Relaxed structures: PtSnSe3

Shear strain was applied to PtSnSe3 between [100] and [010]. The strain is the decrease of the right angle between them, in hundredths of a radian. Indices refer to the conventional cell of the ordered crystal (C2/m). Only the atoms relaxed in the strained cells.

PtSnSe3 (C2/m), +1.8% shear strain between [100] and [010], relaxed in r2SCAN+rVV10 (VASP):
{"group": "P-1", "cell": {"a": 3.748, "b": 7.993, "c": 9.693, "alpha": 108.18, "beta": 90.32, "gamma": 102.53}, "sites": [["Pt", "2i", 0.1205, 0.2511, 0.4752], ["Se", "2i", 0.1297, 0.2626, 0.9917], ["Se", "2i", 0.3224, 0.631, 0.3558], ["Se", "2i", 0.4132, 0.8164, 0.6983], ["Sn", "2i", 0.4181, 0.8348, 0.1916]]}

PtSnSe3 (C2/m), +1.8% shear strain between [100] and [010], relaxed in rev-vdW-DF2 (VASP):
{"group": "P-1", "cell": {"a": 3.781, "b": 8.0, "c": 9.533, "alpha": 107.17, "beta": 90.31, "gamma": 102.64}, "sites": [["Pt", "2i", 0.1235, 0.255, 0.471], ["Se", "2i", 0.1307, 0.2658, 0], ["Se", "2i", 0.3149, 0.617, 0.3605], ["Se", "2i", 0.4151, 0.8231, 0.7042], ["Sn", "2i", 0.4138, 0.8242, 0.1888]]}

PtSnSe3 (C2/m), +3.6% shear strain between [100] and [010], relaxed in r2SCAN+rVV10 (VASP):
{"group": "P-1", "cell": {"a": 3.748, "b": 7.961, "c": 9.693, "alpha": 108.18, "beta": 90.64, "gamma": 101.54}, "sites": [["Pt", "2i", 0.114, 0.2507, 0.4755], ["Se", "2i", 0.1271, 0.2624, 0.9922], ["Se", "2i", 0.331, 0.6312, 0.3556], ["Se", "2i", 0.4195, 0.8167, 0.6981], ["Sn", "2i", 0.4198, 0.8346, 0.1912]]}

PtSnSe3 (C2/m), +3.6% shear strain between [100] and [010], relaxed in rev-vdW-DF2 (VASP):
{"group": "P-1", "cell": {"a": 3.782, "b": 7.968, "c": 9.533, "alpha": 107.17, "beta": 90.63, "gamma": 101.66}, "sites": [["Pt", "2i", 0.1187, 0.2549, 0.4712], ["Se", "2i", 0.128, 0.2655, 0.0003], ["Se", "2i", 0.3222, 0.6174, 0.3602], ["Se", "2i", 0.4192, 0.8229, 0.7041], ["Sn", "2i", 0.4158, 0.8245, 0.1885]]}

PtSnSe3 (C2/m), +5.4% shear strain between [100] and [010], relaxed in r2SCAN+rVV10 (VASP):
{"group": "P-1", "cell": {"a": 3.749, "b": 7.929, "c": 9.693, "alpha": 108.19, "beta": 90.96, "gamma": 100.56}, "sites": [["Pt", "2i", 0.1084, 0.2508, 0.4758], ["Se", "2i", 0.1248, 0.2619, 0.9923], ["Se", "2i", 0.3387, 0.6316, 0.3553], ["Se", "2i", 0.4248, 0.816, 0.6977], ["Sn", "2i", 0.4212, 0.8353, 0.191]]}

PtSnSe3 (C2/m), +5.4% shear strain between [100] and [010], relaxed in rev-vdW-DF2 (VASP):
{"group": "P-1", "cell": {"a": 3.782, "b": 7.936, "c": 9.534, "alpha": 107.17, "beta": 90.94, "gamma": 100.67}, "sites": [["Pt", "2i", 0.1138, 0.2545, 0.4718], ["Se", "2i", 0.1252, 0.265, 0.0008], ["Se", "2i", 0.3297, 0.6181, 0.3596], ["Se", "2i", 0.4233, 0.8223, 0.7035], ["Sn", "2i", 0.4181, 0.8252, 0.1879]]}
